Nb4ZrSTe9 (Cm)

Nb4ZrSTe9 was built from Hf4ZrSTe9 (Cm; itself made from HfTe2 by substitution) by replacing Hf by Nb.

How was it computed?
We optimised the atoms and lattice with plane-wave r2SCAN+rVV10, keeping the symmetry. We then ran the hybrid HSE06 on the result. For comparison we relaxed it with rVV10.

Computing times, on virtual CPUs of a shared AMD EPYC server
Method | k-points | One run
r2SCAN+rVV10 | 7×3×7 | 3 min on 2 CPUs
rVV10 | 7×3×7 | 2 min on 2 CPUs
r2SCAN | 7×3×7 | 2.7 min on 2 CPUs
HSE06 | 7×3×7 | 2.6 min on 16 CPUs
One run is the wall time to compute the 15-atom cell from scratch, at fixed geometry with those k-points, plus any analysis of its bands, orbitals and charges, which differs between methods.

The formation energy's elemental references include the S8 molecule. HSE06 tends to make a metal's bands too wide and its moments too large, so a GGA is often nearer to measurement. The density of states is a broadened average over interpolated bands, and can be 20% or more from the value at the Fermi level itself.

Where are the atoms?
data_Nb4ZrSTe9
_symmetry_space_group_name_H-M 'Cm'
_symmetry_Int_Tables_number 8
_cell_length_a 23.398
_cell_length_b 3.715
_cell_length_c 9.517
_cell_angle_alpha 90
_cell_angle_beta 96.69
_cell_angle_gamma 90
loop_
_atom_site_label
_atom_site_fract_x
_atom_site_fract_y
_atom_site_fract_z
S1 0.1673 0 0.8644
Zr1 0.198 0 0.6195
Te1 0.0113 0 0.7187
Te2 0.3913 0 0.4826
Te3 0.6108 0 0.5179
Te4 0.9881 0 0.2977
Te5 0.2196 0 0.318
Te6 0.5871 0 0.1025
Te7 0.8153 0 0.0959
Te8 0.4142 0 0.9024
Te9 0.7901 0 0.6818
Nb1 0.9969 0 0.0128
Nb2 0.5942 0 0.8207
Nb3 0.8104 0 0.3778
Nb4 0.4055 0 0.1873

What does the calculation predict?
Method | Formation energy (eV/atom) | Volume per atom (Å³) | Density of states within 0.4 eV of E_F (states/eV per atom)
r2SCAN+rVV10 | −0.690 | 27.39 | 0.40
HSE06 | n/a | n/a | 0.29
rVV10 | −0.529 | 28.02 | 0.47

It has no band gap in r2SCAN+rVV10, and the states at the Fermi level are mainly Nb d and Te p. It has none in HSE06 either.